Relaxed structures: MgO

In MgO, every O atom was replaced by S or Te. Each began in the structure of MgO, and the atoms and the lattice relaxed within its symmetry.

MgS (F-43m), relaxed in LDA (VASP):
{"group": "F-43m", "cell": {"a": 5.6}, "sites": [["Mg", "4a", 0, 0, 0], ["S", "4d", 0.25, 0.25, 0.75]]}

MgTe (F-43m), relaxed in LDA (VASP):
{"group": "F-43m", "cell": {"a": 6.382}, "sites": [["Mg", "4a", 0, 0, 0], ["Te", "4d", 0.25, 0.25, 0.75]]}
